Relaxed structures: RbLaTa2O7

In RbLaTa2O7, every Rb atom was replaced by Na, Ag or Tl. Each began in the structure of RbLaTa2O7, and the atoms and the lattice relaxed within its symmetry.

RbLaTa2O7 (P4/mmm), unstable to distortion according to a learned potential, relaxed in PBEsol (VASP):
{"group": "P4/mmm", "cell": {"a": 3.874, "c": 11.175}, "sites": [["La", "1c", 0.5, 0.5, 0], ["O", "1a", 0, 0, 0], ["O", "2g", 0, 0, 0.3627], ["O", "4i", 0, 0.5, 0.1634], ["Rb", "1d", 0.5, 0.5, 0.5], ["Ta", "2g", 0, 0, 0.202]]}
